Ag2PF8 (C2/m)

Ag2PF8 was modelled from Ag2SbF8 (C2/m) by replacing Sb by P.

How was it computed?
Structure relaxed by rev-vdW-DF2 in the program VASP. Also run on that structure: the hybrid HSE06+D3(BJ) (VASP). Relaxed separately: r2SCAN+D3(BJ) (VASP).

Computing times, on virtual CPUs of a shared Intel Xeon server
Method | k-points | One run
rev-vdW-DF2 (VASP) | 5×5×7 | 3.7 min on 16 CPUs
OFR2 (VASP) | 5×5×7 | 2.6 min on 4 CPUs
r2SCAN+D3(BJ) (VASP) | 5×5×7 | 2.6 min on 8 CPUs
HSE06+D3(BJ) (VASP) | 6×6×8 | 47 min on 16 CPUs
One run is the wall time to compute the 11-atom cell from scratch, at fixed geometry with those k-points, plus any analysis of its bands, orbitals and charges, which differs between methods. HSE06+D3(BJ) (VASP) takes its exact exchange from every second k-point along each axis.

The cell's proportions changed by 25% as it relaxed. The formation energy's elemental references include orthorhombic P. HSE06+D3(BJ) tends to make a metal's bands too wide and its moments too large, so a GGA is often nearer to measurement. The density of states is a broadened average over interpolated bands, and can be 20% or more from the value at the Fermi level itself.

Where are the atoms?
{"space_group": "C2/m (No. 12)", "abc_angstrom": [9.424, 7.375, 4.38], "angles": [90, 90.44, 90], "sites": [["F", "4i", 0.1217, 0, 0.272], ["F", "4i", 0.6123, 0, 0.2647], ["F", "8j", 0.4114, 0.3438, 0.1805], ["Ag", "4i", 0.3688, 0, 0.2362], ["P", "2a", 0, 0, 0]]}

What does the calculation predict?
Property | Method and value
Formation energy (eV/atom) | rev-vdW-DF2 gives −1.938, r2SCAN+D3(BJ) gives −2.089
Volume per atom (Å³) | rev-vdW-DF2 gives 13.84, r2SCAN+D3(BJ) gives 13.31
Density of states within 0.4 eV of E_F (states/eV per atom) | rev-vdW-DF2 gives 0.25, HSE06+D3(BJ) gives 0.17, r2SCAN+D3(BJ) gives 0.23

It has no band gap in rev-vdW-DF2, and the states at the Fermi level are mainly Ag d and F p. It has none in HSE06+D3(BJ) either. Local-orbital LDA in the program SIESTA has no result, as it relaxes the crystal to another structure.